Relaxed structures: Ti2WAl

Films of Ti2WAl with (110) faces were cut to different thicknesses. Each has the bulk's composition, and bare surfaces. The in-plane lattice was held at the bulk's, and all atoms relaxed.

The (110) surface of Ti2WAl (Fm-3m), 4.5 Å film, relaxed in r2SCAN:
8
Lattice="4.481 0 0 0 6.337 0 0 0 15.2255" pbc="T T F"
Ti 0 1.713 6.302
Ti 0 4.624 6.302
Al 2.24 0 6.612
W 2.24 3.169 6.972
W 0 0 8.254
Al 0 3.169 8.613
Ti 2.24 1.455 8.924
Ti 2.24 4.882 8.924

The (110) surface of Ti2WAl (Fm-3m), 4.5 Å film, relaxed in PBEsol:
8
Lattice="4.4508 0 0 0 6.2944 0 0 0 15.2255" pbc="T T F"
Ti 0 1.644 6.41
Ti 0 4.651 6.41
Al 2.225 0 6.593
W 2.225 3.147 6.848
W 0 0 8.377
Al 0 3.147 8.633
Ti 2.225 1.504 8.815
Ti 2.225 4.791 8.815

The (110) surface of Ti2WAl (Fm-3m), 6.7 Å film, relaxed in r2SCAN:
12
Lattice="4.481 0 0 0 6.337 0 0 0 17.451" pbc="T T F"
Ti 0 1.653 6.482
Ti 0 4.684 6.482
Al 2.24 0 6.585
W 2.24 3.169 6.603
W 0 0 8.726
Ti 2.24 1.641 8.726
Al 0 3.169 8.726
Ti 2.24 4.696 8.726
W 2.24 3.169 10.848
Al 2.24 0 10.866
Ti 0 1.653 10.969
Ti 0 4.684 10.969

The (110) surface of Ti2WAl (Fm-3m), 6.7 Å film, relaxed in PBEsol:
12
Lattice="4.4508 0 0 0 6.2944 0 0 0 17.451" pbc="T T F"
Ti 0 1.639 6.498
Ti 0 4.655 6.498
Al 2.225 0 6.58
W 2.225 3.147 6.641
W 0 0 8.726
Ti 2.225 1.621 8.726
Al 0 3.147 8.726
Ti 2.225 4.673 8.726
W 2.225 3.147 10.81
Al 2.225 0 10.871
Ti 0 1.639 10.953
Ti 0 4.655 10.953

The (110) surface of Ti2WAl (Fm-3m), 8.9 Å film, relaxed in r2SCAN:
16
Lattice="4.481 0 0 0 6.337 0 0 0 19.6765" pbc="T T F"
Al 2.24 0 6.547
Ti 0 1.638 6.483
Ti 0 4.699 6.483
W 2.24 3.169 6.651
W 0 0 8.654
Ti 2.24 1.621 8.727
Ti 2.24 4.716 8.727
Al 0 3.169 8.752
Al 2.24 0 10.924
Ti 0 1.547 10.95
Ti 0 4.79 10.95
W 2.24 3.169 11.022
W 0 0 13.026
Al 0 3.169 13.13
Ti 2.24 1.531 13.193
Ti 2.24 4.807 13.193

The (110) surface of Ti2WAl (Fm-3m), 8.9 Å film, relaxed in PBEsol:
16
Lattice="4.4508 0 0 0 6.2944 0 0 0 19.6765" pbc="T T F"
Ti 0 1.63 6.496
Ti 0 4.664 6.496
Al 2.225 0 6.562
W 2.225 3.147 6.698
W 0 0 8.663
Ti 2.225 1.605 8.737
Ti 2.225 4.689 8.737
Al 0 3.147 8.752
Al 2.225 0 10.924
Ti 0 1.542 10.939
Ti 0 4.752 10.939
W 2.225 3.147 11.014
W 0 0 12.978
Al 0 3.147 13.114
Ti 2.225 1.517 13.18
Ti 2.225 4.777 13.18

The (110) surface of Ti2WAl (Fm-3m), 11.1 Å film, relaxed in r2SCAN:
20
Lattice="4.481 0 0 0 6.337 0 0 0 21.902" pbc="T T F"
Al 2.24 0 6.527
Ti 0 1.639 6.481
Ti 0 4.698 6.481
W 2.24 3.169 6.644
W 0 0 8.678
Ti 2.24 1.614 8.716
Al 0 3.169 8.738
Ti 2.24 4.723 8.716
Al 2.24 0 10.951
Ti 0 1.57 10.951
W 2.24 3.169 10.951
Ti 0 4.767 10.951
W 0 0 13.224
Ti 2.24 1.614 13.186
Al 0 3.169 13.164
Ti 2.24 4.723 13.186
W 2.24 3.169 15.258
Al 2.24 0 15.375
Ti 0 1.639 15.421
Ti 0 4.698 15.421

The (110) surface of Ti2WAl (Fm-3m), 11.1 Å film, relaxed in PBEsol:
20
Lattice="4.4508 0 0 0 6.2944 0 0 0 21.902" pbc="T T F"
Al 2.225 0 6.547
Ti 0 1.634 6.504
Ti 0 4.661 6.504
W 2.225 3.147 6.695
W 0 0 8.699
Ti 2.225 1.596 8.734
Ti 2.225 4.699 8.734
Al 0 3.147 8.754
Al 2.225 0 10.951
Ti 0 1.554 10.951
W 2.225 3.147 10.951
Ti 0 4.74 10.951
Al 0 3.147 13.148
W 0 0 13.203
Ti 2.225 1.596 13.168
Ti 2.225 4.699 13.168
W 2.225 3.147 15.207
Al 2.225 0 15.355
Ti 0 1.634 15.398
Ti 0 4.661 15.398
